Crystal record: Ni2CuSb (P4/mmm)

This crystal was modelled from Ni2CuSn (Fm-3m) by relaxing it anew from a structure of space group P4/mmm, then replacing Sn by Sb.

The geometry is from r2SCAN (VASP, 500 eV cutoff) under symmetry constraints. Single-point runs followed with the hybrid HSE06 (VASP) and RPA@r2SCAN (VASP). Values from PBEsol (VASP) follow a separate relaxation.

Computing times, on virtual CPUs of a shared Intel Xeon server
Method | k-points | One run
r2SCAN (VASP) | 9×9×10 | not given
r2SCAN (GPAW) | 9×9×10 | 2 min on 8 CPUs
PBEsol (VASP) | 9×9×10 | not given
TPSS (VASP) | 9×9×10 | not given
SCAN+rVV10 (VASP) | 9×9×10 | not given
HSE06 (VASP) | 8×8×10 | not given
RPA@r2SCAN (VASP) | n/a | not given
One run is the wall time to compute the 4-atom cell from scratch, at fixed geometry with those k-points, plus any analysis of its bands, orbitals and charges, which differs between methods. HSE06 (VASP) takes its exact exchange from every second k-point along each axis. The RPA's time for a cell covers about twenty starts of its program, on the primitive cell and several k-meshes, which count as one run.

The properties listed below are for a state with no moment on Ni. The RPA's numerical error is about 5 meV per atom in a crystal with a clear gap and 15 in one without, or at times three times that, so it doesn't resolve smaller differences. Its formation energies count from magnetic elements whose own energies can be 0.1 to 0.2 eV per atom off. HSE06 tends to make a metal's bands too wide and its moments too large, so a GGA is often nearer to measurement. The density of states is a broadened average over interpolated bands, and can be 20% or more from the value at the Fermi level itself.

The crystal is tetragonal (P4/mmm). Its primitive cell in extended XYZ format, in Å:
4
Lattice="3.8177 0 0 0 3.8177 0 0 0 3.5927" pbc="T T T"
Ni 0 1.909 1.796
Ni 1.909 0 1.796
Cu 0 0 0
Sb 1.909 1.909 0

At 0 K, PBEsol finds no imaginary vibration at the zone centre.

Property | Method and value
Formation energy (eV/atom) | r2SCAN gives −0.032, PBEsol gives −0.091, RPA@r2SCAN gives −0.096
Volume per atom (Å³) | r2SCAN gives 13.09, PBEsol gives 12.93
Bulk modulus (GPa) | r2SCAN gives 164, PBEsol gives 169
Density of states at E_F (states/eV per atom) | r2SCAN gives 0.71, HSE06 gives 0.40, PBEsol gives 0.75
Shear modulus (GPa) | r2SCAN gives 57, PBEsol gives 58
Debye temperature from elasticity (K) | r2SCAN gives 345, PBEsol gives 348
Highest phonon at Γ (cm⁻¹) | PBEsol gives 231

It has no band gap in r2SCAN, and the states at the Fermi level are mainly Ni d. It has none in HSE06 either.